Crystal record: CoNi2Cu5 (C2/m)

CoNi2Cu5 was built from RhNi2Cu5 (C2/m) by replacing Rh by Co.

We optimised the atoms and lattice with plane-wave r2SCAN in VASP, keeping the symmetry. We then ran MGGAC (VASP) on the result. For comparison we relaxed it with PBEsol (VASP) and the machine-learned potential MACE-MPA-0.

Computing times, on virtual CPUs of a shared Intel Xeon server
Method | k-points | One run
r2SCAN (VASP) | 11×11×6 | not given
PBEsol (VASP) | 11×11×6 | not given
MGGAC (VASP) | 11×11×6 | not given
SCAN (VASP) | 11×11×6 | not given
MACE-MPA-0 | n/a | under 1 s on 1 CPU
PBEsol+DMFT (w2dynamics) | 10×10×10 | 12 min on 16 CPUs
One run is the wall time to compute the 8-atom cell from scratch, at fixed geometry with those k-points, plus any analysis of its bands, orbitals and charges, which differs between methods. DMFT's k-points and times are for primitive cells, which can have fewer atoms, and one run covers its bands and all the iterations of its loop.

r2SCAN tends to overstate a metal's moments. Optical values are for the mean permittivity over polarisations, from direct transitions, broadened by 0.1 eV or more, and lack excitons, local fields and phonons. They have a k-mesh of their own (16×16×10), which can leave them a few per cent off. Free electrons have Gaussian fillings of 0.2 eV here, and an assumed damping of 0.1 eV. In tests on known metals, the reflectance of orange or red light was typically 5 points off, but up to 30 in coloured ones such as copper and gold. In tests on known crystals, the index and extinction at 193 nm were typically 0.1 off, and at times 0.6. MGGAC is a meta-GGA whose exchange comes from a model hole and depends on the kinetic energy density alone. The spins were started parallel, and another order may lie lower.

data_CoNi2Cu5
_symmetry_space_group_name_H-M 'C2/m'
_symmetry_Int_Tables_number 12
_cell_length_a 8.028
_cell_length_b 3.535
_cell_length_c 6.997
_cell_angle_alpha 90
_cell_angle_beta 115.74
_cell_angle_gamma 90
loop_
_atom_site_label
_atom_site_fract_x
_atom_site_fract_y
_atom_site_fract_z
Ni1 0.5024 0 0.2442
Cu1 0 0 0.5
Cu2 0.7529 0 0.1258
Cu3 0.253 0 0.3756
Co1 0 0 0

Formation energy (eV/atom): r2SCAN gives 0.082, PBEsol gives 0.079, MACE-MPA-0 gives 0.065
Spin moment per atom (μB): r2SCAN gives 0.32, PBEsol gives 0.29, MGGAC gives 0.31
Volume per atom (Å³): r2SCAN gives 11.18, PBEsol gives 10.97, MACE-MPA-0 gives 11.59
Reflectance at 589 nm (%): r2SCAN gives 63.2, PBEsol gives 64.8
Refractive index at 589 nm: r2SCAN gives 2.22, PBEsol gives 2.28
Extinction coefficient at 193 nm: r2SCAN gives 1.90, PBEsol gives 1.87

It has no band gap in r2SCAN, and the states at the Fermi level are mainly Ni d, Co d and Cu d. Dynamical mean-field theory (PBEsol+DMFT in w2dynamics; U = 7.3 eV and J = 0.88 eV on Co d; U = 8.5 eV and J = 0.93 eV on Ni d) describes the paramagnet at 600 K. Such results depend on U and J. The paramagnet is a metal whose quasiparticles are damped, so its mass enhancement is rough. It has a mass enhancement of 3.7 and unscreened d moments of up to 1.4 μB.

At 0 K, MACE-MPA-0 finds no imaginary vibration in a supercell of 32 atoms. In r2SCAN it is unstable against its elements.